Relaxed structures: Sn3ZnO4

Biaxial strain was applied to Sn3ZnO4 in the (001) plane. Positive strain is tensile. Indices refer to the conventional cell of the ordered crystal (Pmm2). The atoms and the rest of the lattice relaxed, so that the only stress is the imposed one.

Sn3ZnO4 (Pmm2), -0.75% biaxial strain in the (001) plane, relaxed in PBE+D3(BJ) (VASP):
{"group": "Pmm2", "cell": {"a": 3.789, "b": 7.715, "c": 4.697}, "sites": [["O", "1a", 0, 0, 0.9911], ["O", "1b", 0, 0.5, 0.9887], ["O", "2h", 0.5, 0.2538, 0.9828], ["Sn", "1d", 0.5, 0.5, 0.7344], ["Sn", "2g", 0, 0.2527, 0.2302], ["Zn", "1c", 0.5, 0, 0.8601]]}

Sn3ZnO4 (Pmm2), -1.5% biaxial strain in the (001) plane, relaxed in PBE+D3(BJ) (VASP):
{"group": "Pmm2", "cell": {"a": 3.76, "b": 7.656, "c": 4.71}, "sites": [["O", "1a", 0, 0, 0.988], ["O", "1b", 0, 0.5, 0.9917], ["O", "2h", 0.5, 0.2539, 0.984], ["Sn", "1d", 0.5, 0.5, 0.7359], ["Sn", "2g", 0, 0.2513, 0.2319], ["Zn", "1c", 0.5, 0, 0.8525]]}

Sn3ZnO4 (Pmm2), -2.25% biaxial strain in the (001) plane, relaxed in PBE+D3(BJ) (VASP):
{"group": "Pmm2", "cell": {"a": 3.731, "b": 7.598, "c": 4.717}, "sites": [["O", "1a", 0, 0, 0.984], ["O", "1b", 0, 0.5, 0.9957], ["O", "2h", 0.5, 0.2538, 0.9856], ["Sn", "1d", 0.5, 0.5, 0.7379], ["Sn", "2g", 0, 0.2495, 0.2339], ["Zn", "1c", 0.5, 0, 0.8434]]}

Sn3ZnO4 (Pmm2), -2.25% biaxial strain in the (001) plane, other dimensions held, relaxed in PBE+D3(BJ) (VASP):
{"group": "Pmm2", "cell": {"a": 3.731, "b": 7.598, "c": 4.685}, "sites": [["O", "1a", 0, 0, 0.9829], ["O", "1b", 0, 0.5, 0.9964], ["O", "2h", 0.5, 0.2536, 0.9858], ["Sn", "1d", 0.5, 0.5, 0.7372], ["Sn", "2g", 0, 0.2491, 0.2353], ["Zn", "1c", 0.5, 0, 0.8413]]}
